Trigonal Nb4AlN5 from first principles

This crystal was derived from Nb4VN5 (R-3m; itself made from NbN by substitution) by replacing V by Ta, then replacing Ta by Al.

The geometry is from LDA (VASP, 520 eV cutoff) under symmetry constraints. Values from the machine-learned potential MACE-MPA-0 follow a separate relaxation.

Computing times, on virtual CPUs of a shared server
Method | k-points | One run
LDA (VASP) | 11×11×11 | 2.7 min on 4 CPUs
MACE-MPA-0 | n/a | under 1 s on 1 CPU
One run is the wall time to compute the 10-atom cell from scratch, at fixed geometry with those k-points, plus any analysis of its bands, orbitals and charges, which differs between methods.

A machine-learned potential finds that this structure, once disturbed, distorts and gains at least 44 meV per atom. The density of states is a broadened average over interpolated bands, and can be 20% or more from the value at the Fermi level itself.

data_Nb4AlN5
_symmetry_space_group_name_H-M 'R-3m'
_symmetry_Int_Tables_number 166
_cell_length_a 2.993
_cell_length_b 2.993
_cell_length_c 38.535
_cell_angle_alpha 90
_cell_angle_beta 90
_cell_angle_gamma 120
loop_
_atom_site_label
_atom_site_fract_x
_atom_site_fract_y
_atom_site_fract_z
N1 0 0 0.1954
N2 0 0 0.4002
N3 0 0 0
Al1 0 0 0.5
Nb1 0 0 0.1007
Nb2 0 0 0.2998

At 0 K, MACE-MPA-0 finds it unstable, with imaginary vibration in a supercell of 40 atoms (down to 134i cm⁻¹).

Method | Formation energy (eV/atom) | Volume per atom (Å³) | Bulk modulus (GPa) | Density of states at E_F (states/eV per atom)
LDA | −1.415 | 9.96 | n/a | 0.39
MACE-MPA-0 | −0.956 | 10.49 | 291 | n/a

It has no band gap in LDA, and the states at the Fermi level are mainly Nb d.